Relaxed structures: MgBeSe2

One point defect at a time was put into MgBeSe2: Mg vacancy (site 2 of 2); Se vacancy (next to 1 Be); Se vacancy (next to 2 Be). The perfect cell has 48 atoms. Its lattice was held, and the atoms relaxed.

MgBeSe2 (Cm), relaxed in SG4 (VASP):
{"group": "Cm", "cell": {"a": 12.806, "b": 3.835, "c": 6.911, "beta": 98.84}, "sites": [["Be", "2a", 0.2477, 0.5, 0.2462], ["Be", "2a", 0.4888, 0, 0.4773], ["Mg", "2a", 0.2404, 0, 0.725], ["Mg", "2a", 0.4999, 0.5, 0.0018], ["Se", "2a", 0.1645, 0.5, 0.5075], ["Se", "2a", 0.2016, 0, 0.0785], ["Se", "2a", 0.4239, 0.5, 0.3247], ["Se", "2a", 0.4412, 0, 0.772]]}

A neutral Mg vacancy (site 2 of 2) in MgBeSe2 (Cm), 48-atom cell, spin-polarized, relaxed in HSE06 (our DFT code):
47
Lattice="5.3661 5.8002 6.8407 5.3661 -5.8002 6.8407 7.5224 -5.8002 -6.8407" pbc="T T T"
Be 7.081 -3.922 -3.245
Se 7.817 -5.8 -2.179
Se 7.692 -1.954 -2.215
Be 9.999 -5.8 -1.685
Be 9.875 -2.016 -1.732
Se 3.967 -1.943 -0.572
Se 10.382 -7.744 -0.52
Se 10.382 -3.856 -0.52
Mg 6.464 -5.8 0.028
Mg 6.456 -1.862 0.071
Mg 12.876 0 0.066
Se 7.209 0 1.54
Se 13.407 -9.657 1.573
Se 13.378 -5.8 1.555
Se 6.95 -3.857 1.576
Se 13.407 -1.943 1.573
Mg 3.055 -1.916 1.848
Mg 9.47 -7.902 1.904
Mg 9.47 -3.698 1.904
Se 10.173 -5.8 3.284
Se 3.835 0 3.33
Se 3.778 -3.861 3.367
Se 10.235 -1.675 3.367
Se 10.235 1.675 3.367
Be 6.122 0 3.464
Be 12.406 -5.8 3.555
Be 6.037 -3.857 3.597
Be 12.447 -1.878 3.596
Se 13.058 -3.846 4.626
Se 6.707 -1.921 4.629
Se 6.707 1.921 4.629
Se 6.664 -5.8 4.666
Be 8.877 -5.8 5.131
Be 15.241 -3.785 5.109
Be 8.898 -1.878 5.166
Be 8.898 1.878 5.166
Se 15.757 -5.8 6.092
Se 9.333 -3.857 6.269
Se 9.309 0 6.382
Mg 5.374 -1.938 6.829
Mg 5.374 1.938 6.829
Mg 11.822 -3.938 6.912
Se 12.316 -1.943 8.417
Mg 8.421 -3.884 8.689
Mg 8.37 0 8.756
Se 9.144 -1.939 10.208
Be 11.403 -1.943 10.438

A neutral Mg vacancy (site 2 of 2) in MgBeSe2 (Cm), 48-atom cell, spin-polarized, relaxed in PBEsol (our DFT code) (doubtful):
47
Lattice="5.3443 5.7728 6.831 5.3443 -5.7728 6.831 7.4898 -5.7728 -6.8293" pbc="T T T"
Be 7.06 -3.907 -3.258
Se 7.803 -5.773 -2.194
Se 7.67 -1.94 -2.238
Be 9.978 -5.773 -1.677
Be 9.87 -1.901 -1.702
Se 3.962 -1.925 -0.583
Se 10.33 -7.722 -0.544
Se 10.33 -3.823 -0.544
Mg 6.455 -5.773 0.011
Mg 6.458 -1.864 0.039
Mg 12.672 0 0.029
Se 13.343 -9.635 1.556
Se 13.318 -5.773 1.553
Se 6.933 -3.836 1.58
Se 13.343 -1.911 1.556
Se 7.179 0 1.57
Mg 3.042 -1.913 1.84
Mg 9.458 -7.884 1.879
Mg 9.458 -3.662 1.879
Se 10.126 -5.773 3.28
Se 3.844 0 3.325
Se 3.77 -3.83 3.361
Se 10.192 -1.645 3.371
Se 10.192 1.645 3.371
Be 12.351 -5.773 3.548
Be 6.104 0 3.515
Be 6.001 -3.847 3.593
Be 12.404 -1.866 3.573
Se 13.014 -3.833 4.593
Se 6.692 -1.918 4.627
Se 6.692 1.918 4.627
Se 6.621 -5.773 4.667
Be 8.826 -5.773 5.115
Be 15.214 -3.872 5.129
Be 8.873 -1.866 5.162
Be 8.873 1.866 5.162
Se 9.306 -3.848 6.248
Se 15.516 -5.773 6.282
Se 9.272 0 6.379
Mg 5.344 -1.935 6.82
Mg 5.344 1.935 6.82
Mg 11.802 -3.909 6.87
Se 12.278 -1.937 8.411
Mg 8.386 -3.86 8.671
Mg 8.343 0 8.765
Se 9.114 -1.943 10.192
Be 11.345 -1.926 10.424

A neutral Mg vacancy (site 2 of 2) in MgBeSe2 (Cm), 48-atom cell, spin-polarized, relaxed in r2SCAN (our DFT code):
47
Lattice="5.3701 5.8141 6.8337 5.3701 -5.8141 6.8337 7.5412 -5.8141 -6.8439" pbc="T T T"
Be 7.099 -3.929 -3.271
Se 7.835 -5.814 -2.193
Se 7.719 -1.958 -2.236
Be 10.025 -5.814 -1.687
Be 9.914 -1.952 -1.712
Se 3.984 -1.942 -0.56
Se 10.411 -7.767 -0.537
Se 10.411 -3.861 -0.537
Mg 6.491 -5.814 0.019
Mg 6.484 -1.916 0.023
Mg 12.795 0 0.048
Se 13.435 -9.694 1.541
Se 13.415 -5.814 1.535
Se 13.435 -1.934 1.541
Se 7.153 0 1.502
Se 6.978 -3.87 1.566
Mg 9.502 -7.904 1.879
Mg 9.502 -3.725 1.879
Mg 3.054 -1.929 1.851
Se 10.185 -5.814 3.275
Se 3.859 0 3.307
Se 3.779 -3.868 3.355
Se 10.246 -1.718 3.352
Se 10.246 1.718 3.352
Be 12.427 -5.814 3.535
Be 6.146 0 3.518
Be 6.034 -3.875 3.585
Be 12.469 -1.886 3.562
Se 13.089 -3.856 4.597
Se 6.723 -1.93 4.635
Se 6.723 1.93 4.635
Se 6.654 -5.814 4.678
Be 8.88 -5.814 5.128
Be 15.284 -3.862 5.122
Be 8.924 -1.886 5.158
Be 8.924 1.886 5.158
Se 15.659 -5.814 6.235
Se 9.354 -3.873 6.273
Se 9.34 0 6.374
Mg 5.375 -1.945 6.831
Mg 5.375 1.945 6.831
Mg 11.854 -3.898 6.857
Se 12.348 -1.944 8.399
Mg 8.424 -3.886 8.684
Mg 8.391 0 8.748
Se 9.149 -1.946 10.188
Be 11.404 -1.939 10.419

A neutral Se vacancy (next to 1 Be) in MgBeSe2 (Cm), 48-atom cell, relaxed in HSE06 (our DFT code):
47
Lattice="5.3661 5.8002 6.8407 5.3661 -5.8002 6.8407 7.5224 -5.8002 -6.8407" pbc="T T T"
Be 7.066 -3.877 -3.287
Se 7.765 -5.8 -2.226
Se 7.727 -1.939 -2.197
Be 9.954 -5.8 -1.694
Be 9.922 -1.92 -1.704
Se 10.387 -7.732 -0.554
Se 10.387 -3.869 -0.554
Se 4.047 -1.912 -0.537
Mg 12.88 -7.74 0.015
Mg 6.487 -5.8 0.019
Mg 12.88 -3.86 0.015
Mg 12.845 0 0
Mg 6.579 -1.587 0.166
Se 13.428 -9.674 1.549
Se 13.418 -5.8 1.548
Se 6.955 -3.772 1.527
Se 13.428 -1.927 1.549
Mg 3.071 -1.958 1.837
Mg 9.061 0 1.785
Mg 9.485 -7.744 1.874
Mg 9.485 -3.856 1.874
Se 10.225 -5.8 3.327
Se 10.181 -1.862 3.278
Se 3.831 0 3.314
Se 10.181 1.862 3.278
Se 3.788 -3.867 3.352
Be 6.026 -3.877 3.541
Be 12.466 -5.8 3.575
Be 12.432 -1.923 3.553
Be 5.944 0 3.865
Se 6.699 -5.8 4.627
Se 13.093 -3.861 4.644
Se 6.731 -1.927 4.63
Se 6.731 1.927 4.63
Be 15.288 -3.881 5.137
Be 8.966 -1.934 5.148
Be 8.966 1.934 5.148
Be 8.908 -5.8 5.155
Se 15.705 -5.8 6.317
Se 9.414 -3.888 6.304
Se 9.354 0 6.31
Mg 11.945 -4.213 7.007
Se 12.321 -2.028 8.368
Mg 8.437 -3.842 8.678
Mg 8.421 0 8.712
Se 9.155 -1.933 10.192
Be 11.392 -1.923 10.382

A neutral Se vacancy (next to 1 Be) in MgBeSe2 (Cm), 48-atom cell, relaxed in PBEsol (our DFT code):
47
Lattice="5.3443 5.7728 6.831 5.3443 -5.7728 6.831 7.4898 -5.7728 -6.8293" pbc="T T T"
Be 7.036 -3.856 -3.28
Se 7.744 -5.773 -2.24
Se 7.688 -1.931 -2.187
Be 9.925 -5.773 -1.704
Be 9.875 -1.908 -1.69
Se 10.337 -7.693 -0.56
Se 10.337 -3.853 -0.56
Se 4.024 -1.904 -0.537
Mg 6.465 -5.773 0.001
Mg 12.776 0 0.002
Mg 6.541 -1.583 0.178
Se 13.362 -9.62 1.549
Se 6.92 -3.759 1.529
Se 13.362 -1.925 1.549
Se 13.356 -5.773 1.558
Mg 3.056 -1.953 1.838
Mg 8.985 0 1.821
Mg 9.453 -7.706 1.869
Mg 9.453 -3.84 1.869
Se 10.184 -5.773 3.338
Se 10.145 -1.85 3.282
Se 3.832 0 3.303
Se 10.145 1.85 3.282
Se 3.776 -3.851 3.368
Be 6.007 -3.859 3.546
Be 12.412 -5.773 3.582
Be 12.381 -1.917 3.551
Be 5.968 0 3.774
Se 6.672 -5.773 4.623
Se 13.033 -3.842 4.644
Se 6.719 -1.921 4.603
Se 6.719 1.921 4.603
Be 15.219 -3.864 5.141
Be 8.931 -1.93 5.142
Be 8.931 1.93 5.142
Be 8.867 -5.773 5.155
Se 15.607 -5.773 6.331
Se 9.369 -3.869 6.294
Se 9.307 0 6.296
Mg 5.345 -1.922 6.824
Mg 5.345 1.922 6.824
Mg 11.886 -4.19 7.009
Se 12.265 -2.014 8.36
Mg 8.4 -3.82 8.669
Mg 8.393 0 8.703
Se 9.121 -1.922 10.199
Be 11.351 -1.914 10.377

A neutral Se vacancy (next to 1 Be) in MgBeSe2 (Cm), 48-atom cell, relaxed in r2SCAN (our DFT code):
47
Lattice="5.3701 5.8141 6.8337 5.3701 -5.8141 6.8337 7.5412 -5.8141 -6.8439" pbc="T T T"
Be 7.079 -3.886 -3.293
Se 7.778 -5.814 -2.225
Se 7.739 -1.944 -2.196
Be 9.973 -5.814 -1.699
Be 9.942 -1.924 -1.71
Se 10.413 -7.75 -0.556
Se 10.413 -3.878 -0.556
Se 4.058 -1.917 -0.533
Mg 12.906 -7.759 0.006
Mg 6.499 -5.814 0.018
Mg 12.906 -3.87 0.006
Mg 12.869 0 -0.006
Mg 6.588 -1.593 0.165
Se 13.453 -9.696 1.533
Se 13.445 -5.814 1.532
Se 6.971 -3.782 1.516
Se 13.453 -1.932 1.533
Mg 3.072 -1.961 1.834
Mg 9.08 0 1.777
Mg 9.5 -7.762 1.863
Mg 9.5 -3.866 1.863
Se 10.236 -5.814 3.31
Se 3.788 -3.877 3.339
Se 10.193 -1.868 3.263
Se 3.833 0 3.301
Se 10.193 1.868 3.263
Be 6.032 -3.887 3.531
Be 12.449 -1.928 3.541
Be 12.484 -5.814 3.561
Be 5.953 0 3.848
Se 6.703 -5.814 4.625
Se 13.109 -3.87 4.638
Se 6.736 -1.93 4.627
Se 6.736 1.93 4.627
Be 8.919 -5.814 5.147
Be 15.312 -3.89 5.124
Be 8.979 -1.939 5.14
Be 8.979 1.939 5.14
Se 15.734 -5.814 6.31
Se 9.429 -3.897 6.301
Se 9.371 0 6.306
Mg 11.958 -4.221 6.998
Se 12.341 -2.032 8.35
Mg 8.442 -3.853 8.667
Mg 8.427 0 8.7
Se 9.158 -1.937 10.173
Be 11.402 -1.927 10.365

A neutral Se vacancy (next to 2 Be) in MgBeSe2 (Cm), 48-atom cell, relaxed in HSE06 (our DFT code):
47
Lattice="5.3661 5.8002 6.8407 5.3661 -5.8002 6.8407 7.5224 -5.8002 -6.8407" pbc="T T T"
Mg 7.537 -5.8 -6.814
Se 4.835 -3.841 -3.497
Be 7.073 -3.849 -3.304
Se 7.712 -5.8 -2.239
Se 7.756 -1.934 -2.206
Be 9.88 -5.8 -1.793
Be 9.969 -1.94 -1.732
Se 10.414 -7.687 -0.634
Se 10.414 -3.913 -0.634
Se 3.871 -1.904 -0.441
Mg 6.38 -1.959 -0.021
Se 6.981 -3.865 1.538
Se 6.967 0 1.516
Se 13.44 -9.661 1.565
Se 13.4 -5.8 1.566
Se 13.44 -1.94 1.565
Mg 9.512 -7.707 1.825
Mg 9.512 -3.893 1.825
Mg 9.526 0 1.855
Mg 3.079 -1.523 2.186
Mg 3.079 1.523 2.186
Se 3.77 -3.786 3.293
Se 10.201 -1.959 3.344
Se 10.215 -5.8 3.358
Be 5.996 -3.883 3.534
Be 12.439 -1.951 3.536
Be 12.45 -5.8 3.579
Be 6.39 0 3.583
Se 6.662 -5.8 4.618
Se 13.122 -3.866 4.635
Se 6.683 -1.933 4.624
Se 6.683 1.933 4.624
Be 15.335 -3.86 5.109
Be 8.868 -5.8 5.186
Be 8.89 -1.973 5.193
Be 8.89 1.973 5.193
Se 15.771 -5.8 6.27
Se 9.301 0 6.3
Se 9.237 -3.896 6.4
Mg 11.746 -3.841 6.819
Mg 11.797 0 6.841
Mg 5.383 -1.934 6.861
Mg 5.383 1.934 6.861
Se 12.347 -1.935 8.378
Mg 8.407 0 8.716
Se 9.137 -2.014 10.133
Be 11.363 -1.917 10.375

A neutral Se vacancy (next to 2 Be) in MgBeSe2 (Cm), 48-atom cell, relaxed in PBEsol (our DFT code):
47
Lattice="5.3443 5.7728 6.831 5.3443 -5.7728 6.831 7.4898 -5.7728 -6.8293" pbc="T T T"
Se 4.828 -3.828 -3.483
Be 7.061 -3.83 -3.295
Se 7.704 -5.773 -2.238
Se 7.733 -1.924 -2.209
Be 9.842 -5.773 -1.71
Be 9.93 -1.923 -1.722
Se 10.378 -7.664 -0.62
Se 10.378 -3.882 -0.62
Se 3.829 -1.906 -0.449
Mg 6.342 -1.952 -0.041
Mg 0.031 0 0.036
Se 6.943 -3.844 1.538
Se 6.909 0 1.5
Se 13.431 -9.62 1.586
Se 13.327 -5.773 1.567
Se 13.431 -1.925 1.586
Mg 9.473 -7.673 1.832
Mg 9.473 -3.873 1.832
Mg 9.459 0 1.86
Mg 3.141 -1.52 2.179
Mg 3.141 1.52 2.179
Se 3.758 -3.78 3.299
Se 10.172 -1.945 3.348
Se 10.175 -5.773 3.373
Be 5.973 -3.864 3.539
Be 12.406 -1.942 3.536
Be 6.178 0 3.531
Be 12.4 -5.773 3.581
Se 6.638 -5.773 4.608
Se 13.077 -3.849 4.622
Se 6.635 -1.915 4.588
Se 6.635 1.915 4.588
Be 15.274 -3.85 5.109
Be 8.825 -5.773 5.182
Be 8.835 -1.952 5.167
Be 8.835 1.952 5.167
Se 15.706 -5.773 6.27
Se 9.244 0 6.275
Se 9.173 -3.867 6.382
Mg 11.686 -3.821 6.79
Mg 5.388 -1.942 6.847
Mg 11.743 0 6.823
Mg 5.388 1.942 6.847
Se 12.287 -1.928 8.369
Mg 8.365 0 8.695
Se 9.102 -1.993 10.13
Be 11.317 -1.909 10.37

A neutral Se vacancy (next to 2 Be) in MgBeSe2 (Cm), 48-atom cell, relaxed in r2SCAN (our DFT code):
47
Lattice="5.3701 5.8141 6.8337 5.3701 -5.8141 6.8337 7.5412 -5.8141 -6.8439" pbc="T T T"
Mg 7.553 -5.814 -6.816
Se 4.842 -3.851 -3.506
Be 7.086 -3.86 -3.312
Se 7.726 -5.814 -2.238
Se 7.768 -1.939 -2.205
Be 9.905 -5.814 -1.813
Be 9.988 -1.946 -1.737
Se 10.438 -7.705 -0.636
Se 10.438 -3.923 -0.636
Se 3.886 -1.909 -0.437
Mg 12.928 -7.752 0.013
Mg 12.928 -3.877 0.013
Mg 6.396 -1.962 -0.021
Se 13.465 -9.684 1.548
Se 6.995 -3.874 1.527
Se 13.465 -1.944 1.548
Se 6.981 0 1.509
Se 13.427 -5.814 1.551
Mg 9.526 -7.726 1.814
Mg 9.526 -3.902 1.814
Mg 9.538 0 1.846
Mg 3.08 -1.533 2.174
Mg 3.08 1.533 2.174
Se 10.226 -5.814 3.341
Se 3.77 -3.795 3.282
Se 10.212 -1.964 3.327
Be 6.002 -3.893 3.526
Be 12.456 -1.954 3.522
Be 12.467 -5.814 3.565
Be 6.396 0 3.577
Se 6.666 -5.814 4.617
Se 13.138 -3.875 4.628
Se 6.687 -1.935 4.622
Se 6.687 1.935 4.622
Be 15.359 -3.868 5.097
Be 8.88 -5.814 5.179
Be 8.902 -1.977 5.186
Be 8.902 1.977 5.186
Se 15.797 -5.814 6.262
Se 9.321 0 6.298
Se 9.256 -3.905 6.397
Mg 11.766 -3.852 6.812
Mg 11.817 0 6.831
Se 12.365 -1.94 8.361
Mg 8.414 0 8.705
Se 9.14 -2.019 10.115
Be 11.372 -1.921 10.359

A neutral Se vacancy (next to 2 Be) in MgBeSe2 (Cm), 48-atom cell, relaxed in SG4 (VASP):
47
Lattice="5.3363 5.753 6.8327 5.3363 -5.753 6.8327 7.4701 -5.753 -6.8242" pbc="T T T"
Se 4.819 -3.814 -3.478
Be 7.05 -3.819 -3.289
Se 7.702 -5.753 -2.238
Se 7.718 -1.917 -2.205
Be 9.848 -5.753 -1.721
Be 9.911 -1.913 -1.711
Se 10.362 -7.64 -0.617
Se 10.362 -3.866 -0.617
Se 3.807 -1.904 -0.441
Mg 6.321 -1.947 -0.046
Mg 0.036 0 0.04
Se 6.932 -3.83 1.54
Se 6.871 0 1.502
Se 13.42 -9.589 1.599
Se 13.288 -5.753 1.571
Se 13.42 -1.917 1.599
Mg 9.46 -7.643 1.834
Mg 9.46 -3.863 1.834
Mg 9.418 0 1.873
Mg 3.157 -1.523 2.191
Mg 3.157 1.523 2.191
Se 3.753 -3.778 3.304
Se 10.154 -5.753 3.388
Se 10.155 -1.939 3.355
Be 5.966 -3.852 3.544
Be 12.386 -1.934 3.544
Be 6.081 0 3.522
Be 12.375 -5.753 3.59
Se 6.627 -5.753 4.612
Se 13.055 -3.836 4.628
Se 6.615 -1.906 4.581
Se 6.615 1.906 4.581
Be 15.247 -3.84 5.121
Be 8.806 -5.753 5.194
Be 8.812 -1.942 5.166
Be 8.812 1.942 5.166
Se 15.673 -5.753 6.29
Se 9.227 0 6.274
Se 9.144 -3.849 6.391
Mg 11.658 -3.806 6.787
Mg 5.389 -1.943 6.844
Mg 11.729 0 6.822
Mg 5.389 1.943 6.844
Se 12.268 -1.923 8.373
Mg 8.343 0 8.688
Se 9.09 -1.975 10.137
Be 11.302 -1.901 10.377
